Relaxed structures: Zr16Zn15Cu

A second Cu atom was put on Zn sites at different distances from the first, in Cu-doped ZrZn. All runs used one cell of 32 atoms, in which the atoms and the lattice relaxed.

Zr16Zn15Cu (Fm-3m), relaxed in r2SCAN:
{"group": "Fm-3m", "cell": {"a": 13.279}, "sites": [["Cu", "4b", 0, 0, 0.5], ["Zn", "4a", 0, 0, 0], ["Zn", "8c", 0.25, 0.25, 0.25], ["Zn", "24d", 0, 0.25, 0.25], ["Zn", "24e", 0, 0, 0.2501], ["Zr", "32f", 0.1239, 0.1239, 0.3761], ["Zr", "32f", 0.1252, 0.1252, 0.1252]]}

Zr16Zn15Cu (Fm-3m), relaxed in PBEsol:
{"group": "Fm-3m", "cell": {"a": 13.155}, "sites": [["Cu", "4b", 0, 0, 0.5], ["Zn", "4a", 0, 0, 0], ["Zn", "8c", 0.25, 0.25, 0.25], ["Zn", "24d", 0, 0.25, 0.25], ["Zn", "24e", 0, 0, 0.2499], ["Zr", "32f", 0.1238, 0.1238, 0.3762], ["Zr", "32f", 0.1253, 0.1253, 0.1253]]}

Zr16Zn15Cu (Fm-3m), relaxed in r2SCAN+SOC:
{"group": "Fm-3m", "cell": {"a": 13.278}, "sites": [["Cu", "4b", 0, 0, 0.5], ["Zn", "4a", 0, 0, 0], ["Zn", "8c", 0.25, 0.25, 0.25], ["Zn", "24d", 0, 0.25, 0.25], ["Zn", "24e", 0, 0, 0.2501], ["Zr", "32f", 0.1239, 0.1239, 0.3761], ["Zr", "32f", 0.1252, 0.1252, 0.1252]]}

Zr8Zn7Cu (I4/mmm), close pair, relaxed in r2SCAN:
{"group": "I4/mmm", "cell": {"a": 9.382, "c": 13.255}, "sites": [["Cu", "4e", 0, 0, 0.3697], ["Zn", "4e", 0, 0, 0.1261], ["Zn", "8g", 0, 0.5, 0.124], ["Zn", "16m", 0.2499, 0.2499, 0.1249], ["Zr", "8i", 0, 0.2505, 0], ["Zr", "8j", 0, 0.2444, 0.5], ["Zr", "16n", 0, 0.2492, 0.2514]]}

Zr8Zn7Cu (I4/mmm), close pair, relaxed in PBEsol:
{"group": "I4/mmm", "cell": {"a": 9.299, "c": 13.116}, "sites": [["Cu", "4e", 0, 0, 0.3686], ["Zn", "4e", 0, 0, 0.1264], ["Zn", "8g", 0, 0.5, 0.1234], ["Zn", "16m", 0.2498, 0.2498, 0.1249], ["Zr", "8i", 0, 0.2503, 0], ["Zr", "8j", 0, 0.244, 0.5], ["Zr", "16n", 0, 0.2495, 0.2514]]}

Zr8Zn7Cu (I4/mmm), close pair, relaxed in r2SCAN+SOC:
{"group": "I4/mmm", "cell": {"a": 9.385, "c": 13.242}, "sites": [["Cu", "4e", 0, 0, 0.3677], ["Zn", "4e", 0, 0, 0.1266], ["Zn", "8g", 0, 0.5, 0.1235], ["Zn", "16m", 0.2499, 0.2499, 0.1249], ["Zr", "8i", 0, 0.2502, 0], ["Zr", "8j", 0, 0.2442, 0.5], ["Zr", "16n", 0, 0.2496, 0.2513]]}

Zr8Zn7Cu (Cmmm), middle pair, relaxed in r2SCAN:
{"group": "Cmmm", "cell": {"a": 9.379, "b": 13.269, "c": 4.689}, "sites": [["Cu", "2d", 0, 0, 0.5], ["Zn", "2c", 0, 0.5, 0.5], ["Zn", "4e", 0.25, 0.25, 0], ["Zn", "4g", 0.25, 0.5, 0], ["Zn", "4j", 0, 0.2503, 0.5], ["Zr", "4i", 0, 0.1229, 0], ["Zr", "4i", 0, 0.3745, 0], ["Zr", "8q", 0.247, 0.1241, 0.5]]}

Zr8Zn7Cu (Cmmm), middle pair, relaxed in PBEsol:
{"group": "Cmmm", "cell": {"a": 9.291, "b": 13.146, "c": 4.644}, "sites": [["Cu", "2d", 0, 0, 0.5], ["Zn", "2c", 0, 0.5, 0.5], ["Zn", "4e", 0.25, 0.25, 0], ["Zn", "4g", 0.2497, 0.5, 0], ["Zn", "4j", 0, 0.2505, 0.5], ["Zr", "4i", 0, 0.1229, 0], ["Zr", "4i", 0, 0.3745, 0], ["Zr", "8q", 0.247, 0.1241, 0.5]]}

Zr8Zn7Cu (Cmmm), middle pair, relaxed in r2SCAN+SOC:
{"group": "Cmmm", "cell": {"a": 9.38, "b": 13.261, "c": 4.689}, "sites": [["Cu", "2d", 0, 0, 0.5], ["Zn", "2c", 0, 0.5, 0.5], ["Zn", "4e", 0.25, 0.25, 0], ["Zn", "4g", 0.2498, 0, 0], ["Zn", "4j", 0, 0.2503, 0.5], ["Zr", "4i", 0, 0.123, 0], ["Zr", "4i", 0, 0.3746, 0], ["Zr", "8q", 0.2471, 0.1241, 0.5]]}

Zr8Zn7Cu (Fd-3m), far pair, relaxed in r2SCAN:
{"group": "Fd-3m", "origin": 2, "cell": {"a": 13.264}, "sites": [["Cu", "8a", 0.125, 0.125, 0.125], ["Zn", "8b", 0.125, 0.125, 0.625], ["Zn", "48f", 0.1248, 0.375, 0.875], ["Zr", "16c", 0, 0, 0], ["Zr", "16d", 0, 0, 0.5], ["Zr", "32e", 0.0014, 0.0014, 0.2486]]}

Zr8Zn7Cu (Fd-3m), far pair, relaxed in PBEsol:
{"group": "Fd-3m", "origin": 2, "cell": {"a": 13.139}, "sites": [["Cu", "8a", 0.125, 0.125, 0.125], ["Zn", "8b", 0.125, 0.125, 0.625], ["Zn", "48f", 0.1247, 0.375, 0.875], ["Zr", "16c", 0, 0, 0], ["Zr", "16d", 0, 0, 0.5], ["Zr", "32e", 0.0014, 0.0014, 0.2486]]}

Zr8Zn7Cu (Fd-3m), far pair, relaxed in r2SCAN+SOC:
{"group": "Fd-3m", "origin": 2, "cell": {"a": 13.262}, "sites": [["Cu", "8a", 0.125, 0.125, 0.125], ["Zn", "8b", 0.125, 0.125, 0.625], ["Zn", "48f", 0.1249, 0.375, 0.875], ["Zr", "16c", 0, 0, 0], ["Zr", "16d", 0, 0, 0.5], ["Zr", "32e", 0.0014, 0.0014, 0.2486]]}
